Cubic Sc6Ga2C from first principles

Sc6Ga2C was derived from Sc6Ga2O (Fm-3m) by replacing O by C.

r2SCAN: meta-GGA DFT (VASP), gave the structure
PBEsol: plane-wave DFT (VASP), relaxed for itself

Computing times, on virtual CPUs of a shared Intel Xeon server
Method | k-points | One run
r2SCAN (VASP) | 7×7×7 | 4.2 min on 2 CPUs
PBEsol (VASP) | 7×7×7 | 2.7 min on 1 CPU
SCAN (VASP) | 7×7×7 | 8.7 min on 2 CPUs
SCAN+rVV10 (VASP) | 7×7×7 | 3 min on 8 CPUs
HSE06 (VASP) | 6×6×6 | 23 min on 16 CPUs
One run is the wall time to compute the 9-atom cell from scratch, at fixed geometry with those k-points, plus any analysis of its bands, orbitals and charges, which differs between methods. HSE06 (VASP) takes its exact exchange from every second k-point along each axis.

The formation energy's elemental references include diamond-cubic C. The thermal expansion is from quasi-harmonic theory to first order, for the perfect crystal. Against 74 measured crystals, r2SCAN's mean coefficient was typically 10% off, and one time in ten 30% or more. PBEsol's was no worse, at 9% and 21%. The phonons were computed in supercells, with k-meshes of their own and a smearing of 0.3 eV. The learned potential's expansion is only a rough guide: typically 10% off PBEsol's, and at times a third or more. A metal's electrons add a small part, which the learned potential leaves out. The heat capacity is that of harmonic phonons and any free electrons at the static lattice, with the work of expansion. Against 65 measured crystals, the heat capacity in r2SCAN or PBEsol was typically 1.5% off, and one time in ten 5% or more.

The crystal is cubic (Fm-3m). Its primitive cell in fractional coordinates:
a, b, c = 6.279, 6.279, 6.279 Å; α, β, γ = 60°, 60°, 60°
C 0 0 0
Sc 0.7528 0.2472 0.2472
Sc 0.2472 0.7528 0.7528
Sc 0.2472 0.7528 0.2472
Sc 0.7528 0.2472 0.7528
Sc 0.2472 0.2472 0.7528
Sc 0.7528 0.7528 0.2472
Ga 0.25 0.25 0.25
Ga 0.75 0.75 0.75

At 0 K, r2SCAN finds no imaginary vibration at the zone centre.

Method | Formation energy (eV/atom) | Volume per atom (Å³) | Mean linear thermal expansion coefficient at 300 K (10⁻⁶/K) | Heat capacity at constant pressure at 300 K (J/(K·mol of atoms))
r2SCAN | −0.610 | 19.45 | 10.9 | 23.2
PBEsol | −0.555 | 18.82 | 11.0 | 23.1

It has no band gap in r2SCAN, and the states at the Fermi level are mainly Sc d. It has none in HSE06 either.